Relaxed structures: In2PSb

One point defect at a time was put into In2PSb: In-on-P antisite (site 2 of 3); In vacancy (site 5 of 6); Sb vacancy (site 2 of 3). The perfect cell has 24 atoms. Its lattice was held, and the atoms relaxed.

In2PSb (Pm), relaxed in r2SCAN+D3(BJ)-ATM:
{"group": "Pm", "cell": {"a": 6.169, "b": 4.39, "c": 13.198, "beta": 90.1}, "sites": [["In", "1a", 0.0224, 0, 0.336], ["In", "1a", 0.0233, 0, 0.677], ["In", "1a", 0.9777, 0, 0.983], ["In", "1b", 0.4742, 0.5, 0.5045], ["In", "1b", 0.477, 0.5, 0.181], ["In", "1b", 0.5223, 0.5, 0.819], ["P", "1a", 0.7493, 0, 0.8225], ["P", "1b", 0.2456, 0.5, 0.3414], ["P", "1b", 0.2517, 0.5, 0.67], ["Sb", "1a", 0.7504, 0, 0.1669], ["Sb", "1a", 0.7518, 0, 0.5059], ["Sb", "1b", 0.2543, 0.5, 0.9929]]}

A neutral In-on-P antisite (site 2 of 3) in In2PSb (Pm), 24-atom cell, relaxed in r2SCAN:
24
Lattice="6.199 -4.4072 0.0012 -6.199 -4.4072 -0.0012 -0.0025 -4.4072 -13.2429" pbc="T T T"
Sb -1.594 -11.018 -13.148
Sb -4.665 -8.815 -11.016
Sb 1.534 -8.814 -11.015
In -2.966 -6.611 -11.026
In 3.22 -6.611 -10.72
P -1.51 -6.611 -8.968
In -0.158 -8.817 -8.788
In -0.158 -4.404 -8.788
P 4.667 -6.611 -8.647
In -2.865 -6.611 -6.854
Sb 1.526 -8.863 -6.551
Sb 1.526 -4.359 -6.551
In 3.195 -6.611 -6.548
In -1.578 -6.611 -4.458
P 4.574 -6.611 -4.372
In -0.062 -8.989 -4.235
In -0.062 -4.233 -4.235
In 2.905 -6.611 -2.409
P -4.639 -4.425 -2.281
P 1.56 -4.389 -2.28
In -3.176 -6.611 -2.212
In -6.069 -4.388 -0.19
In 0.13 -4.426 -0.189
Sb -1.562 -2.204 -0.194

A neutral In-on-P antisite (site 2 of 3) in In2PSb (Pm), 24-atom cell, relaxed in PBEsol:
24
Lattice="6.1708 -4.3802 0.0017 -6.1708 -4.3802 -0.0017 -0.0036 -4.3802 -13.1843" pbc="T T T"
Sb -1.592 -10.951 -13.085
Sb -4.647 -8.761 -10.968
Sb 1.524 -8.76 -10.966
In -2.949 -6.57 -10.986
In 3.206 -6.57 -10.662
P -1.497 -6.57 -8.938
In -0.155 -8.765 -8.742
In -0.155 -4.376 -8.742
P 4.648 -6.57 -8.599
In -2.849 -6.57 -6.836
Sb 1.517 -8.816 -6.511
In 3.174 -6.57 -6.517
Sb 1.517 -4.324 -6.511
In -1.567 -6.57 -4.449
P 4.546 -6.57 -4.353
In -0.073 -8.934 -4.207
In -0.073 -4.206 -4.207
In 2.882 -6.57 -2.405
P -4.613 -4.404 -2.274
P 1.558 -4.356 -2.273
In -3.154 -6.57 -2.207
In -6.038 -4.36 -0.194
In 0.133 -4.401 -0.192
Sb -1.556 -2.19 -0.205

A neutral In-on-P antisite (site 2 of 3) in In2PSb (Pm), 24-atom cell, relaxed in r2SCAN+D3(BJ)-ATM:
24
Lattice="6.1685 -4.3895 0.0055 -6.1685 -4.3895 -0.0055 -0.0118 -4.3895 -13.1976" pbc="T T T"
Sb -1.595 -10.974 -13.102
Sb -4.651 -8.78 -10.981
Sb 1.517 -8.778 -10.976
In -2.958 -6.584 -10.995
In 3.197 -6.584 -10.676
P -1.509 -6.584 -8.943
In -0.165 -8.781 -8.755
In -0.165 -4.387 -8.755
P 4.638 -6.584 -8.611
In -2.856 -6.584 -6.834
Sb 1.51 -8.828 -6.526
In 3.172 -6.584 -6.522
Sb 1.51 -4.34 -6.526
In -1.567 -6.584 -4.451
P 4.546 -6.584 -4.355
In -0.067 -8.954 -4.215
In -0.067 -4.215 -4.215
In 2.884 -6.584 -2.402
P -4.613 -4.411 -2.277
P 1.555 -4.368 -2.272
In -3.152 -6.584 -2.208
In -6.036 -4.372 -0.193
In 0.132 -4.407 -0.188
Sb -1.557 -2.195 -0.202

A neutral In vacancy (site 5 of 6) in In2PSb (Pm), 24-atom cell, relaxed in r2SCAN:
23
Lattice="6.199 -4.4072 0.0012 -6.199 -4.4072 -0.0012 -0.0025 -4.4072 -13.2429" pbc="T T T"
Sb 1.624 -8.814 -11.174
Sb -4.534 -8.814 -10.997
In -2.842 -6.584 -10.897
In 3.357 -6.638 -10.895
In -0.337 -4.407 -9
In 0.051 -8.814 -8.818
P -1.474 -6.673 -8.714
P 4.725 -6.548 -8.713
Sb 1.821 -8.814 -6.617
In -3.08 -7.125 -6.592
In 3.119 -6.097 -6.591
Sb 0.01 -4.407 -4.725
P -1.476 -6.617 -4.483
P 4.723 -6.605 -4.482
In 0.016 -8.814 -4.427
P 1.576 -4.407 -2.607
In -3.134 -6.598 -2.506
In 3.065 -6.623 -2.505
P -4.552 -4.407 -2.406
In 0.193 -4.407 -0.412
In -5.941 -4.407 -0.256
Sb -1.493 -6.629 -0.169
Sb -1.493 -2.186 -0.169

A neutral In vacancy (site 5 of 6) in In2PSb (Pm), 24-atom cell, relaxed in PBEsol:
23
Lattice="6.1708 -4.3802 0.0017 -6.1708 -4.3802 -0.0017 -0.0036 -4.3802 -13.1843" pbc="T T T"
Sb 1.606 -8.76 -11.15
Sb -4.565 -8.76 -10.826
In -2.832 -6.553 -10.845
In 3.338 -6.588 -10.843
In 0.023 -8.76 -8.795
P -1.455 -6.628 -8.678
P 4.715 -6.512 -8.676
In -0.156 -4.38 -8.536
Sb 1.81 -8.76 -6.607
In -3.052 -7.078 -6.624
In 3.118 -6.063 -6.622
Sb -0.013 -4.38 -4.85
P -1.497 -6.586 -4.518
P 4.673 -6.555 -4.516
In 0.012 -8.76 -4.416
P 1.561 -4.38 -2.675
In -3.135 -6.562 -2.518
In 3.036 -6.579 -2.516
P -4.556 -4.38 -2.379
In 0.2 -4.38 -0.462
Sb -1.496 -6.59 -0.173
In -5.897 -4.38 -0.19
Sb -1.496 -2.171 -0.173

A neutral In vacancy (site 5 of 6) in In2PSb (Pm), 24-atom cell, relaxed in r2SCAN+D3(BJ)-ATM:
23
Lattice="6.1685 -4.3895 0.0055 -6.1685 -4.3895 -0.0055 -0.0118 -4.3895 -13.1976" pbc="T T T"
Sb 1.605 -8.779 -11.142
Sb -4.521 -8.779 -10.944
In -2.831 -6.555 -10.854
In 3.337 -6.613 -10.849
In -0.326 -4.39 -8.925
In 0.048 -8.779 -8.785
P -1.473 -6.649 -8.673
P 4.696 -6.52 -8.668
Sb 1.819 -8.779 -6.595
In -3.086 -7.113 -6.571
In 3.082 -6.056 -6.566
Sb 0.007 -4.39 -4.74
P -1.473 -6.593 -4.48
P 4.695 -6.576 -4.474
In 0.015 -8.779 -4.416
P 1.565 -4.39 -2.619
In -3.12 -6.573 -2.505
In 3.048 -6.596 -2.499
P -4.532 -4.39 -2.4
In 0.192 -4.39 -0.425
Sb -1.489 -6.603 -0.17
In -5.906 -4.39 -0.249
Sb -1.489 -2.176 -0.17

A neutral Sb vacancy (site 2 of 3) in In2PSb (Pm), 24-atom cell, relaxed in r2SCAN:
23
Lattice="6.199 -4.4072 0.0012 -6.199 -4.4072 -0.0012 -0.0025 -4.4072 -13.2429" pbc="T T T"
In 0.215 -8.814 -12.833
Sb -4.632 -8.814 -11.032
In 3.114 -6.818 -10.862
In -3.085 -6.403 -10.863
In -0.047 -8.814 -9.34
P -1.521 -6.603 -8.818
P 4.678 -6.618 -8.817
In -0.138 -4.407 -8.771
Sb 1.514 -8.814 -6.834
In -2.915 -6.606 -6.603
In 3.284 -6.616 -6.602
Sb 1.54 -4.407 -6.46
In -0.104 -8.814 -4.418
P -1.558 -6.61 -4.373
P 4.641 -6.612 -4.372
In -0.118 -4.407 -4.111
In -3.242 -6.635 -2.379
In 2.957 -6.586 -2.378
P -4.641 -4.407 -2.416
P 1.491 -4.407 -2.034
In -6.054 -4.407 -0.259
Sb -1.574 -6.615 -0.032
Sb -1.574 -2.2 -0.032

A neutral Sb vacancy (site 2 of 3) in In2PSb (Pm), 24-atom cell, relaxed in PBEsol:
23
Lattice="6.1708 -4.3802 0.0017 -6.1708 -4.3802 -0.0017 -0.0036 -4.3802 -13.1843" pbc="T T T"
In 0.273 -8.76 -12.709
Sb -4.616 -8.76 -10.996
In 3.077 -6.804 -10.835
In -3.094 -6.337 -10.836
In -0.078 -8.76 -9.301
P -1.528 -6.558 -8.792
P 4.643 -6.582 -8.79
In -0.136 -4.38 -8.735
Sb 1.501 -8.76 -6.827
In -2.9 -6.567 -6.576
In 3.271 -6.574 -6.574
Sb 1.526 -4.38 -6.421
In -0.102 -8.76 -4.407
P -1.549 -6.568 -4.355
P 4.622 -6.573 -4.353
In -0.114 -4.38 -4.067
In -3.224 -6.594 -2.365
In 2.947 -6.546 -2.364
P -4.616 -4.38 -2.414
P 1.489 -4.38 -1.993
In -6.036 -4.38 -0.272
Sb -1.551 -6.549 -0.031
Sb -1.551 -2.212 -0.031

A neutral Sb vacancy (site 2 of 3) in In2PSb (Pm), 24-atom cell, relaxed in r2SCAN+D3(BJ)-ATM:
23
Lattice="6.1685 -4.3895 0.0055 -6.1685 -4.3895 -0.0055 -0.0118 -4.3895 -13.1976" pbc="T T T"
In 0.222 -8.779 -12.743
Sb -4.609 -8.779 -11.001
In 3.079 -6.821 -10.83
In -3.09 -6.348 -10.836
In -0.062 -8.779 -9.323
P -1.523 -6.576 -8.798
P 4.646 -6.593 -8.793
In -0.138 -4.39 -8.741
Sb 1.497 -8.779 -6.827
In -2.904 -6.579 -6.586
In 3.265 -6.589 -6.58
Sb 1.525 -4.39 -6.429
In -0.105 -8.779 -4.412
P -1.553 -6.583 -4.36
P 4.615 -6.586 -4.355
In -0.12 -4.39 -4.081
In -3.227 -6.611 -2.37
In 2.941 -6.558 -2.365
P -4.617 -4.39 -2.419
P 1.479 -4.39 -2.003
In -6.022 -4.39 -0.265
Sb -1.561 -6.581 -0.033
Sb -1.561 -2.198 -0.033
